Relaxed structures: WSbBi

A uniaxial stress strained WSbBi along [001]. Positive strain is tensile. Indices refer to the conventional cell of the ordered crystal (I4/mmm). The atoms and the rest of the lattice relaxed, so that the only stress is the imposed one.

WSbBi (I4/mmm), relaxed in r2SCAN+rVV10 (VASP):
{"group": "I4/mmm", "cell": {"a": 3.241, "c": 29.328}, "sites": [["Bi", "4e", 0, 0, 0.0516], ["Sb", "4e", 0, 0, 0.336], ["W", "4e", 0, 0, 0.2267]]}

WSbBi (I4/mmm), relaxed in rev-vdW-DF2 (VASP):
{"group": "I4/mmm", "cell": {"a": 3.255, "c": 28.924}, "sites": [["Bi", "4e", 0, 0, 0.0531], ["Sb", "4e", 0, 0, 0.3376], ["W", "4e", 0, 0, 0.2264]]}

WSbBi (I4/mmm), -0.8% uniaxial strain along [001], relaxed in r2SCAN+rVV10 (VASP):
{"group": "I4/mmm", "cell": {"a": 3.245, "c": 29.09}, "sites": [["Bi", "4e", 0, 0, 0.052], ["Sb", "4e", 0, 0, 0.3364], ["W", "4e", 0, 0, 0.2266]]}

WSbBi (I4/mmm), -0.8% uniaxial strain along [001], relaxed in rev-vdW-DF2 (VASP):
{"group": "I4/mmm", "cell": {"a": 3.259, "c": 28.71}, "sites": [["Bi", "4e", 0, 0, 0.0535], ["Sb", "4e", 0, 0, 0.338], ["W", "4e", 0, 0, 0.2262]]}

WSbBi (I4/mmm), +0.8% uniaxial strain along [001], relaxed in r2SCAN+rVV10 (VASP):
{"group": "I4/mmm", "cell": {"a": 3.238, "c": 29.559}, "sites": [["Bi", "4e", 0, 0, 0.0512], ["Sb", "4e", 0, 0, 0.3356], ["W", "4e", 0, 0, 0.2269]]}

WSbBi (I4/mmm), +0.8% uniaxial strain along [001], relaxed in rev-vdW-DF2 (VASP):
{"group": "I4/mmm", "cell": {"a": 3.251, "c": 29.173}, "sites": [["Bi", "4e", 0, 0, 0.0526], ["Sb", "4e", 0, 0, 0.3372], ["W", "4e", 0, 0, 0.2265]]}

WSbBi (I4/mmm), +1.6% uniaxial strain along [001], relaxed in r2SCAN+rVV10 (VASP):
{"group": "I4/mmm", "cell": {"a": 3.236, "c": 29.794}, "sites": [["Bi", "4e", 0, 0, 0.0508], ["Sb", "4e", 0, 0, 0.3352], ["W", "4e", 0, 0, 0.227]]}

WSbBi (I4/mmm), +1.6% uniaxial strain along [001], relaxed in rev-vdW-DF2 (VASP):
{"group": "I4/mmm", "cell": {"a": 3.248, "c": 29.404}, "sites": [["Bi", "4e", 0, 0, 0.0522], ["Sb", "4e", 0, 0, 0.3368], ["W", "4e", 0, 0, 0.2267]]}

WSbBi (I4/mmm), +1.6% uniaxial strain along [001], other dimensions held, relaxed in r2SCAN+rVV10 (VASP):
{"group": "I4/mmm", "cell": {"a": 3.241, "c": 29.794}, "sites": [["Bi", "4e", 0, 0, 0.0509], ["Sb", "4e", 0, 0, 0.335], ["W", "4e", 0, 0, 0.2271]]}

WSbBi (I4/mmm), +1.6% uniaxial strain along [001], other dimensions held, relaxed in rev-vdW-DF2 (VASP):
{"group": "I4/mmm", "cell": {"a": 3.255, "c": 29.404}, "sites": [["Bi", "4e", 0, 0, 0.0522], ["Sb", "4e", 0, 0, 0.3366], ["W", "4e", 0, 0, 0.2268]]}
